Relaxed structures: CuTlTe2

Shear strain was applied to CuTlTe2 between [100] and [001]. The strain is the decrease of the right angle between them, in hundredths of a radian. Only the atoms relaxed in the strained cells.

CuTlTe2 (I-42d), +1.12% shear strain between [100] and [001], relaxed in r2SCAN (VASP):
{"group": "C2", "cell": {"a": 14.074, "b": 6.305, "c": 6.305, "beta": 115.97}, "sites": [["Cu", "4c", 0.125, 0.126, 0.3745], ["Te", "2a", 0, 0.3276, 0], ["Te", "2b", 0, 0.9204, 0.5], ["Te", "4c", 0.25, 0.3739, 0.7036], ["Tl", "4c", 0.125, 0.6261, 0.8752]]}

CuTlTe2 (I-42d), +1.12% shear strain between [100] and [001], relaxed in PBEsol (Quantum ESPRESSO):
{"group": "C2", "cell": {"a": 13.979, "b": 6.253, "c": 6.253, "beta": 115.93}, "sites": [["Cu", "4c", 0.125, 0.1262, 0.3745], ["Te", "2a", 0, 0.3261, 0], ["Te", "2b", 0, 0.9218, 0.5], ["Te", "4c", 0.25, 0.8738, 0.2979], ["Tl", "4c", 0.125, 0.626, 0.8752]]}

CuTlTe2 (I-42d), +2.25% shear strain between [100] and [001], relaxed in r2SCAN (VASP):
{"group": "C2", "cell": {"a": 14.01, "b": 6.305, "c": 6.305, "beta": 115.45}, "sites": [["Cu", "4c", 0.125, 0.1272, 0.374], ["Te", "2a", 0, 0.3266, 0], ["Te", "2b", 0, 0.9195, 0.5], ["Te", "4c", 0.25, 0.8727, 0.2964], ["Tl", "4c", 0.125, 0.6271, 0.8753]]}

CuTlTe2 (I-42d), +2.25% shear strain between [100] and [001], relaxed in PBEsol (Quantum ESPRESSO):
{"group": "C2", "cell": {"a": 13.916, "b": 6.253, "c": 6.253, "beta": 115.41}, "sites": [["Cu", "4c", 0.125, 0.1275, 0.374], ["Te", "2a", 0, 0.325, 0], ["Te", "2b", 0, 0.9208, 0.5], ["Te", "4c", 0.25, 0.8726, 0.2979], ["Tl", "4c", 0.125, 0.627, 0.8754]]}

CuTlTe2 (I-42d), +3.38% shear strain between [100] and [001], relaxed in r2SCAN (VASP):
{"group": "C2", "cell": {"a": 13.947, "b": 6.305, "c": 6.306, "beta": 114.93}, "sites": [["Cu", "4c", 0.125, 0.1283, 0.3734], ["Te", "2a", 0, 0.3256, 0], ["Te", "2b", 0, 0.9186, 0.5], ["Te", "4c", 0.25, 0.8715, 0.2964], ["Tl", "4c", 0.125, 0.6281, 0.8754]]}

CuTlTe2 (I-42d), +3.38% shear strain between [100] and [001], relaxed in PBEsol (Quantum ESPRESSO):
{"group": "C2", "cell": {"a": 13.853, "b": 6.253, "c": 6.254, "beta": 114.88}, "sites": [["Cu", "4c", 0.125, 0.1288, 0.3734], ["Te", "2a", 0, 0.3239, 0], ["Te", "2b", 0, 0.9198, 0.5], ["Te", "4c", 0.2499, 0.8713, 0.2979], ["Tl", "4c", 0.125, 0.6281, 0.8755]]}
